Crystal record: Ga6P5N (P31m)

This crystal was derived from GaN (P63mc) by replacing 83.3% of the N by P in an ordered pattern.

How was it computed?
Our DFT code relaxed the cell in PBEsol, with our DFT code's soft PAW datasets, plane waves to 420 eV, Gaussian smearing of 0.02 eV. That geometry also served for the hybrid HSE06@PBE (GPAW). A copy was also relaxed with the machine-learned potential MACE-MPA-0.

Computing times, on virtual CPUs of a shared Intel Xeon (Granite Rapids) server
Method | k-points | One run
PBEsol (our DFT code) | 5×6×6 | 1.8 min on 1 CPU
r2SCAN (our DFT code) | 5×6×6 | 74 s on 1 CPU
HSE06@PBE (GPAW) | 3×3×3 | not given
MACE-MPA-0 | n/a | under 1 s on 1 CPU
One run is the wall time to compute the 12-atom cell from scratch, at fixed geometry with those k-points, plus any analysis of its bands, orbitals and charges, which differs between methods.

The formation energy's elemental references include orthorhombic P.

Where are the atoms?
The crystal is trigonal (P31m). Its primitive cell in extended XYZ format, in Å:
12
Lattice="0 0 6.1224 0 6.4436 0 -5.5803 -3.2218 0" pbc="T T T"
P -3.803 -2.1 5.352
P -1.777 1.122 5.352
P 0 4.2 5.352
P -3.72 2.148 2.29
P -1.86 -1.074 2.29
N 0 2.148 2.314
Ga -3.951 -2.014 2.992
Ga -1.629 1.207 2.992
Ga 0 4.029 2.992
Ga 0 2.148 0.331
Ga -3.72 2.148 6.066
Ga -1.86 -1.074 6.066

What does the calculation predict?
Band gap (eV): PBEsol gives 0.63, HSE06@PBE gives 1.48
Formation energy (eV/atom): PBEsol gives −0.370, MACE-MPA-0 gives −0.364
Volume per atom (Å³): PBEsol gives 18.35, MACE-MPA-0 gives 19.08
Bulk modulus (GPa): PBEsol gives 95, MACE-MPA-0 gives 75

In PBEsol the gap is direct in this ordered cell; the valence edge is mainly P p.

What is known of its stability?
At 0 K, PBEsol finds no imaginary vibration at the zone centre. Its PBEsol energy of mixing from GaN and GaP in the P63mc structure is +63 meV/atom.